Relaxed structures: InGaSe2

Sheets with different numbers of (0001) layers were taken from layered InGaSe2, stacked as in the bulk. Each sheet stands free in vacuum, and its atoms and in-plane lattice relaxed.

InGaSe2 (P3m1), relaxed in PBE+D3(BJ) (VASP):
{"group": "P3m1", "cell": {"a": 3.898, "c": 16.282}, "sites": [["Ga", "1a", 0, 0, 0.0869], ["Ga", "1c", "2/3", "1/3", 0.4131], ["In", "1a", 0, 0, 0.9258], ["In", "1c", "2/3", "1/3", 0.5742], ["Se", "1b", "1/3", "2/3", 0.3437], ["Se", "1b", "1/3", "2/3", 0.6578], ["Se", "1c", "2/3", "1/3", 0.1562], ["Se", "1c", "2/3", "1/3", 0.8423]]}

A sheet of InGaSe2 (P3m1), 2 layers, relaxed in PBE+D3(BJ) (VASP):
8
Lattice="3.8944 0 0 -1.9472 3.3726 0 0 0 26.2577" pbc="T T F"
Se 1.947 1.124 6.471
In 0 0 7.837
Ga 0 0 10.461
Se 1.947 1.124 11.593
Se 0 2.248 14.662
Ga 1.947 1.124 15.796
In 1.947 1.124 18.42
Se 0 2.248 19.786

A sheet of InGaSe2 (P3m1), 3 layers, relaxed in PBE+D3(BJ) (VASP):
12
Lattice="3.8943 0 0 -1.9471 3.3725 0 0 0 34.3611" pbc="T T F"
Se 1.947 1.124 6.463
In 0 0 7.829
Ga 0 0 10.453
Se 1.947 1.124 11.586
Se 0 2.248 14.65
Ga 1.947 1.124 15.782
In 1.947 1.124 18.404
Se 0 2.248 19.766
Se 1.947 1.124 22.768
In 0 0 24.13
Ga 0 0 26.754
Se 1.947 1.124 27.89
